Relaxed structures: SnGeSi6

In SnGeSi6, one Ge atom in 4 was replaced by B, As or In. All runs used one cell of 32 atoms, in which the atoms and the lattice relaxed.

B substituting for Ge in SnGeSi6 (P-42m), 1 in 4, relaxed in PBE:
{"group": "I-42m", "cell": {"a": 11.171, "c": 11.159}, "sites": [["B", "2a", 0, 0, 0], ["Ge", "2b", 0, 0, 0.5], ["Ge", "4c", 0, 0.5, 0], ["Si", "8i", 0.1046, 0.1046, 0.8855], ["Si", "8i", 0.1218, 0.1218, 0.3659], ["Si", "16j", 0.0011, 0.245, 0.7564], ["Si", "16j", 0.1205, 0.3763, 0.6352], ["Sn", "8i", 0.2462, 0.2462, 0.9971]]}

As substituting for Ge in SnGeSi6 (P-42m), 1 in 4, relaxed in PBE:
{"group": "I-42m", "cell": {"a": 11.246, "c": 11.373}, "sites": [["As", "2a", 0, 0, 0], ["Ge", "2b", 0, 0, 0.5], ["Ge", "4c", 0, 0.5, 0], ["Si", "8i", 0.1211, 0.1211, 0.3675], ["Si", "8i", 0.1217, 0.1217, 0.8644], ["Si", "16j", 0.0014, 0.2503, 0.2505], ["Si", "16j", 0.12, 0.3796, 0.6334], ["Sn", "8i", 0.2495, 0.2495, 0.0014]]}

In substituting for Ge in SnGeSi6 (P-42m), 1 in 4, relaxed in PBE:
{"group": "I-42m", "cell": {"a": 11.31, "c": 11.422}, "sites": [["Ge", "2b", 0, 0, 0.5], ["Ge", "4c", 0, 0.5, 0], ["In", "2a", 0, 0, 0], ["Si", "8i", 0.1204, 0.1204, 0.3682], ["Si", "8i", 0.1255, 0.1255, 0.8578], ["Si", "16j", 0.0013, 0.2522, 0.7465], ["Si", "16j", 0.1183, 0.3786, 0.1311], ["Sn", "8i", 0.2496, 0.2496, 0.9994]]}
